Trigonal MnCoS2 from first principles

The starting structure is that of MnTe (P6_3/mmc), with Te replaced by S and half of the Mn replaced by Co in one ordered arrangement.

How was it computed?
VASP relaxed the cell in PBEsol, with PBE PAW potentials (S, Mn_pv, Co), a 500 eV cutoff, Gaussian smearing of 0.1 eV. A copy was also relaxed with the machine-learned potential PET-OMat-S.

Computing times, on virtual CPUs of a shared server
Method | k-points | One run
PBEsol (VASP) | 14×14×7 | 2.9 min on 1 CPU
PET-OMat-S | n/a | under 1 s on 1 CPU
One run is the wall time to compute the 4-atom cell from scratch, at fixed geometry with those k-points, plus any analysis of its bands, orbitals and charges, which differs between methods.

The density of states is a broadened average over interpolated bands, and can be 20% or more from the value at the Fermi level itself. The formation energy's elemental references include antiferromagnetic fcc Mn and the S8 molecule. Bulk MnCoS2 was computed with parallel spins. At its relaxed geometry under PBEsol, the lower of two antiparallel starts ends about 20 meV per magnetic atom higher, and no other order was tried.

What does the calculation predict?
Property | Method and value
Formation energy (eV/atom) | PBEsol gives −0.524, PET-OMat-S gives −0.452
Spin moment per atom (μB) | PBEsol gives 0.55
Volume per atom (Å³) | PBEsol gives 12.37, PET-OMat-S gives 13.96
Bulk modulus (GPa) | PET-OMat-S gives 57
Density of states at E_F (states/eV per atom) | PBEsol gives 0.56
Highest phonon at Γ (cm⁻¹) | PBEsol gives 324, PET-OMat-S gives 256

It has no band gap in PBEsol, and the states at the Fermi level are mainly Mn d and Co d.

What is known of its stability?
At 0 K, PBEsol finds no imaginary vibration at the zone centre.

Where are the atoms?
The crystal is trigonal (P-3m1). Its primitive cell in extended XYZ format, in Å:
4
Lattice="3.2703 0 0 -1.6352 2.8322 0 0 0 5.3433" pbc="T T T"
S 0 1.888 1.404
S 1.635 0.944 3.939
Mn 0 0 0
Co 0 0 2.672